Relaxed structures: CdCuGe

Films of CdCuGe with (010) faces were cut to different thicknesses. Each has the bulk's composition, and bare surfaces. Indices refer to the conventional cell of the ordered crystal (Ima2). The in-plane lattice was held at the bulk's, and all atoms relaxed.

The (010) surface of CdCuGe (Ima2), 6.3 Å film, relaxed in PBEsol (GPAW):
12
Lattice="6.1994 0 0 0 5.0599 0 0 0 18.4272" pbc="T T F"
Cd 5.688 1.265 6.675
Cd 0.421 3.795 7.276
Ge 3.23 3.795 7.339
Ge 2.905 1.265 7.8
Cu 4.727 2.562 9.009
Cu 4.727 5.028 9.009
Cu 1.627 2.562 9.418
Cu 1.627 5.028 9.418
Ge 6.005 1.265 10.627
Ge 0.131 3.795 11.089
Cd 3.521 3.795 11.151
Cd 2.588 1.265 11.752

The (010) surface of CdCuGe (Ima2), 9.5 Å film, relaxed in PBEsol (GPAW):
18
Lattice="6.1994 0 0 0 5.0599 0 0 0 21.5991" pbc="T T F"
Cd 0.489 1.265 6.688
Ge 2.747 3.795 6.938
Cu 4.608 0.021 7.768
Cu 4.608 2.509 7.768
Ge 2.565 1.265 8.464
Cd 0.559 3.795 8.56
Ge 5.686 1.265 9.756
Cd 3.645 3.795 9.945
Cu 1.441 0 10.8
Cu 1.441 2.53 10.8
Cd 3.645 1.265 11.654
Ge 5.686 3.795 11.843
Cd 0.559 1.265 13.039
Ge 2.565 3.795 13.135
Cu 4.608 2.551 13.831
Cu 4.608 5.039 13.831
Ge 2.747 1.265 14.661
Cd 0.489 3.795 14.911

The (010) surface of CdCuGe (Ima2), 12.7 Å film, relaxed in PBEsol (GPAW):
24
Lattice="6.1994 0 0 0 5.0599 0 0 0 24.771" pbc="T T F"
Cd 5.622 1.265 6.556
Ge 3.744 3.795 6.853
Cd 0.68 3.795 7.279
Ge 2.722 1.265 7.891
Cu 4.844 2.552 8.91
Cu 4.844 5.038 8.91
Cd 2.501 3.795 9.629
Ge 0.669 1.265 9.664
Cd 3.588 1.265 10.924
Ge 5.392 3.795 11.105
Cu 1.295 2.546 11.7
Cu 1.295 5.043 11.7
Cu 4.395 2.546 13.071
Cu 4.395 5.043 13.071
Ge 2.292 3.795 13.666
Cd 0.488 1.265 13.847
Ge 3.768 1.265 15.107
Cd 5.6 3.795 15.142
Cu 1.745 2.552 15.861
Cu 1.745 5.038 15.861
Ge 5.822 1.265 16.88
Cd 3.78 3.795 17.492
Ge 0.644 3.795 17.918
Cd 2.522 1.265 18.215
